Relaxed structures: HfTiTa2Ge2

In HfTiTa2Ge2, one Ta atom in 10 was replaced by Sc, Nb or Pb. All runs used one cell of 30 atoms, in which the atoms and the lattice relaxed.

HfTiTa2Ge2 (I4mm), relaxed in HSE06:
{"group": "I4mm", "cell": {"a": 3.827, "c": 14.461}, "sites": [["Ge", "2a", 0, 0, 0.5379], ["Ge", "2a", 0, 0, 0.8144], ["Hf", "2a", 0, 0, 0.9995], ["Ta", "4b", 0, 0.5, 0.1776], ["Ti", "2a", 0, 0, 0.3502]]}

Sc substituting for Ta in HfTiTa2Ge2 (I4mm), 1 in 10, relaxed in r2SCAN:
30
Lattice="-7.7011 3.8108 0 -3.8479 -7.6163 0 -5.7745 -1.9028 7.2644" pbc="T T T"
Ge -5.773 -5.712 0.545
Ge -9.629 -1.891 0.538
Ge -5.774 -1.903 0.542
Ge -1.92 -1.914 0.538
Ge -5.776 1.907 0.545
Ta -5.743 -7.637 2.581
Sc -7.698 -5.711 2.591
Ta -9.654 -3.785 2.581
Ta -5.75 -3.786 2.58
Ta -11.544 -1.891 2.575
Ta -7.705 -1.899 2.577
Ta -3.844 -1.906 2.577
Ta -9.625 0.003 2.574
Ta -5.799 -0.02 2.58
Ta -7.706 1.896 2.575
Ge -13.468 -5.725 4.576
Ge -9.635 -5.709 4.57
Ge -13.463 -1.902 4.57
Ge -9.63 -1.886 4.576
Ge -5.775 -1.903 4.573
Ti -7.69 -7.655 5.101
Ti -11.549 -3.806 5.096
Ti -7.707 -3.767 5.101
Ti -11.558 -0.003 5.09
Ti -7.692 0.008 5.09
Hf -13.48 -5.687 7.255
Hf -9.63 -5.714 7.257
Hf -13.468 -1.897 7.257
Hf -9.618 -1.924 7.255
Hf -5.775 -1.903 7.255

Sc substituting for Ta in HfTiTa2Ge2 (I4mm), 1 in 10, relaxed in PBEsol:
30
Lattice="-7.6548 3.7733 0 -3.8261 -7.5441 0 -5.7405 -1.8854 7.226" pbc="T T T"
Ge -5.741 -5.659 0.537
Ge -9.571 -1.876 0.532
Ge -5.74 -1.885 0.535
Ge -1.91 -1.895 0.532
Ge -5.74 1.889 0.537
Ta -5.72 -7.56 2.564
Sc -7.654 -5.657 2.576
Ta -9.587 -3.754 2.564
Ta -5.72 -3.758 2.563
Ta -11.475 -1.88 2.562
Ta -7.656 -1.882 2.563
Ta -3.825 -1.889 2.563
Ta -9.568 0.001 2.56
Ta -5.761 -0.013 2.563
Ta -7.66 1.883 2.562
Ge -9.576 -5.654 4.548
Ge -13.386 -1.887 4.548
Ge -13.391 -5.67 4.552
Ge -9.571 -1.872 4.552
Ge -5.74 -1.885 4.55
Ti -7.648 -7.578 5.081
Ti -11.481 -3.771 5.076
Ti -7.659 -3.737 5.081
Ti -11.489 -0.006 5.068
Ti -7.646 0.009 5.068
Hf -9.573 -5.662 7.219
Hf -13.398 -5.637 7.216
Hf -13.389 -1.88 7.219
Hf -9.564 -1.905 7.216
Hf -5.74 -1.885 7.216

Sc substituting for Ta in HfTiTa2Ge2 (I4mm), 1 in 10, relaxed in HSE06:
30
Lattice="-7.7026 3.8127 0 -3.8469 -7.6165 0 -5.7747 -1.9019 7.2581" pbc="T T T"
Ge -9.631 -1.889 0.545
Ge -1.918 -1.915 0.545
Ge -5.771 -5.711 0.554
Ge -5.775 -1.902 0.553
Ge -5.779 1.908 0.554
Ta -5.738 -7.637 2.586
Sc -7.698 -5.71 2.591
Ta -9.658 -3.783 2.586
Ta -5.748 -3.783 2.583
Ta -11.544 -1.886 2.574
Ta -7.707 -1.897 2.577
Ta -3.843 -1.907 2.577
Ta -9.626 0.004 2.573
Ta -5.801 -0.02 2.583
Ta -7.708 1.895 2.574
Ge -13.467 -5.727 4.564
Ge -9.636 -5.709 4.557
Ge -13.463 -1.898 4.557
Ge -9.632 -1.881 4.564
Ge -5.775 -1.902 4.561
Ti -7.687 -7.657 5.099
Ti -11.549 -3.804 5.093
Ti -7.71 -3.763 5.099
Ti -11.559 -0.002 5.089
Ti -7.693 0.011 5.089
Hf -13.483 -5.684 7.239
Hf -9.631 -5.712 7.239
Hf -13.468 -1.895 7.239
Hf -9.616 -1.923 7.239
Hf -5.775 -1.902 7.239

Nb substituting for Ta in HfTiTa2Ge2 (I4mm), 1 in 10, relaxed in r2SCAN:
30
Lattice="-7.6742 3.8153 0 -3.8375 -7.6314 0 -5.7558 -1.908 7.2415" pbc="T T T"
Hf -7.674 -3.815 0.001
Hf -3.837 -3.815 0.004
Hf -7.675 -0.001 0.004
Hf -3.838 -0.001 0.001
Hf 0 0 0.001
Ge -5.754 -5.724 0.535
Ge -9.593 -1.909 0.54
Ge -5.756 -1.908 0.54
Ge -1.919 -1.907 0.54
Ge -5.758 1.908 0.535
Ta -5.76 -7.631 2.571
Nb -7.675 -5.724 2.57
Ta -9.59 -3.817 2.571
Ta -5.757 -3.819 2.572
Ta -11.513 -1.91 2.57
Ta -7.674 -1.91 2.57
Ta -3.837 -1.906 2.57
Ta -9.593 0 2.571
Ta -5.754 0.003 2.572
Ta -7.672 1.909 2.57
Ge -13.43 -5.723 4.56
Ge -9.597 -5.723 4.564
Ge -13.427 -1.909 4.564
Ge -9.593 -1.909 4.56
Ge -5.756 -1.908 4.56
Ti -7.676 -7.635 5.07
Ti -11.512 -3.816 5.069
Ti -7.673 -3.813 5.07
Ti -11.511 0 5.066
Ti -7.675 -0.001 5.066

Nb substituting for Ta in HfTiTa2Ge2 (I4mm), 1 in 10, relaxed in PBEsol:
30
Lattice="-7.6107 3.7918 0 -3.8055 -7.5839 0 -5.7081 -1.896 7.2017" pbc="T T T"
Hf -11.416 -3.792 0.001
Hf -7.61 -3.79 0.001
Hf -3.805 -3.792 0.004
Hf -7.611 0 0.004
Hf -3.806 -0.002 0.001
Ge -5.708 -5.688 0.529
Ge -9.513 -1.897 0.533
Ge -5.708 -1.896 0.533
Ge -1.903 -1.895 0.533
Ge -5.708 1.896 0.529
Ta -5.713 -7.583 2.556
Nb -7.611 -5.688 2.555
Ta -9.509 -3.793 2.556
Ta -5.711 -3.796 2.556
Ta -11.418 -1.898 2.556
Ta -7.61 -1.897 2.556
Ta -3.806 -1.895 2.556
Ta -9.513 0 2.556
Ta -5.705 0.004 2.556
Ta -7.608 1.898 2.556
Ge -13.319 -5.687 4.536
Ge -9.514 -5.687 4.54
Ge -13.318 -1.897 4.54
Ge -9.513 -1.897 4.536
Ge -5.708 -1.896 4.536
Ti -7.612 -7.587 5.047
Ti -11.416 -3.792 5.045
Ti -7.61 -3.789 5.047
Ti -11.416 0 5.043
Ti -7.611 0 5.043

Nb substituting for Ta in HfTiTa2Ge2 (I4mm), 1 in 10, relaxed in HSE06:
30
Lattice="-7.6721 3.8139 0 -3.8363 -7.6283 0 -5.7542 -1.9072 7.2341" pbc="T T T"
Ge -5.753 -5.722 0.545
Ge -9.59 -1.908 0.549
Ge -5.754 -1.907 0.549
Ge -1.918 -1.906 0.549
Ge -5.755 1.907 0.545
Ta -5.762 -7.627 2.572
Nb -7.672 -5.721 2.568
Ta -9.583 -3.815 2.572
Ta -5.758 -3.819 2.572
Ta -11.511 -1.91 2.569
Ta -7.671 -1.908 2.569
Ta -3.837 -1.907 2.569
Ta -9.59 0 2.571
Ta -5.75 0.005 2.572
Ta -7.67 1.91 2.569
Ge -13.427 -5.721 4.548
Ge -9.59 -1.908 4.548
Ge -5.754 -1.907 4.548
Ge -9.591 -5.72 4.551
Ge -13.426 -1.908 4.551
Ti -7.674 -7.632 5.069
Ti -11.508 -3.814 5.068
Ti -7.671 -3.811 5.069
Ti -11.508 -0.001 5.066
Ti -7.672 0 5.066
Hf -13.425 -5.72 7.224
Hf -9.59 -5.721 7.227
Hf -13.427 -1.908 7.227
Hf -9.591 -1.909 7.224
Hf -5.754 -1.907 7.225

Pb substituting for Ta in HfTiTa2Ge2 (I4mm), 1 in 10, relaxed in r2SCAN:
30
Lattice="-7.8534 3.7854 0 -3.923 -7.563 0 -5.8882 -1.8888 7.2498" pbc="T T T"
Hf -3.901 -3.774 0.03
Hf -7.876 -0.004 0.03
Ge -5.818 -5.673 0.459
Ge -9.81 -1.901 0.543
Ge -1.967 -1.877 0.543
Ge -5.958 1.896 0.459
Ge -5.888 -1.889 0.55
Ta -5.874 -7.546 2.566
Ta -9.825 -3.794 2.566
Ta -5.848 -3.803 2.562
Ta -11.748 -1.9 2.564
Ta -7.849 -1.877 2.569
Ta -3.928 -1.901 2.569
Ta -9.815 0.004 2.567
Ta -5.928 0.026 2.562
Ta -7.881 1.908 2.564
Pb -7.85 -5.67 2.679
Ge -5.888 -1.889 4.541
Ge -13.743 -5.66 4.557
Ge -9.95 -5.669 4.634
Ge -13.603 -1.886 4.634
Ge -9.81 -1.896 4.557
Ti -11.753 0.017 5.039
Ti -7.877 -0.009 5.039
Ti -7.841 -7.616 5.101
Ti -11.776 -3.778 5.082
Ti -7.859 -3.725 5.101
Hf -13.741 -5.666 7.247
Hf -9.812 -1.89 7.247
Hf -5.888 -1.889 7.234

Pb substituting for Ta in HfTiTa2Ge2 (I4mm), 1 in 10, relaxed in PBEsol:
30
Lattice="-7.8729 3.7197 0 -3.9337 -7.4336 0 -5.9033 -1.8569 7.2124" pbc="T T T"
Hf -7.874 -3.716 0
Hf -3.909 -3.706 0.029
Hf -7.897 -0.008 0.029
Hf -3.933 0.002 0
Ge -5.835 -5.573 0.454
Ge -9.837 -1.871 0.536
Ge -5.903 -1.857 0.541
Ge -1.969 -1.842 0.536
Ge -5.972 1.859 0.454
Ta -5.88 -7.421 2.549
Ta -9.86 -3.727 2.549
Ta -5.86 -3.732 2.546
Ta -5.946 0.018 2.546
Ta -11.785 -1.862 2.552
Ta -3.934 -1.866 2.556
Ta -7.872 -1.848 2.556
Ta -9.84 0.003 2.553
Ta -7.894 1.868 2.552
Pb -7.87 -5.574 2.66
Ge -13.777 -5.56 4.536
Ge -9.836 -1.867 4.536
Ge -5.903 -1.857 4.521
Ge -9.969 -5.575 4.609
Ge -13.644 -1.852 4.609
Ti -11.785 0.017 5.018
Ti -7.895 -0.011 5.018
Ti -7.862 -7.479 5.08
Ti -11.807 -3.714 5.061
Ti -7.878 -3.668 5.08
Hf -5.903 -1.857 7.197

Pb substituting for Ta in HfTiTa2Ge2 (I4mm), 1 in 10, relaxed in HSE06:
30
Lattice="-7.8326 3.7915 0 -3.9107 -7.5711 0 -5.8716 -1.8898 7.2475" pbc="T T T"
Hf -3.893 -3.78 0.018
Hf -7.85 0 0.018
Ge -5.804 -5.682 0.471
Ge -5.94 1.902 0.471
Ge -9.781 -1.9 0.555
Ge -5.872 -1.89 0.562
Ge -1.962 -1.88 0.555
Ta -5.87 -7.553 2.571
Ta -9.784 -3.798 2.571
Ta -5.839 -3.814 2.566
Ta -11.716 -1.907 2.564
Ta -7.82 -1.868 2.569
Ta -3.923 -1.911 2.569
Ta -9.788 0.006 2.566
Ta -5.904 0.035 2.566
Ta -7.86 1.919 2.564
Pb -7.827 -5.675 2.675
Ge -13.704 -5.667 4.545
Ge -9.782 -1.892 4.545
Ge -5.872 -1.89 4.531
Ge -9.919 -5.67 4.624
Ge -13.568 -1.889 4.624
Ti -11.723 0.015 5.044
Ti -7.852 -0.003 5.044
Ti -7.816 -7.621 5.106
Ti -11.743 -3.78 5.088
Ti -7.838 -3.729 5.106
Hf -13.702 -5.666 7.228
Hf -9.785 -1.893 7.228
Hf -5.872 -1.89 7.219
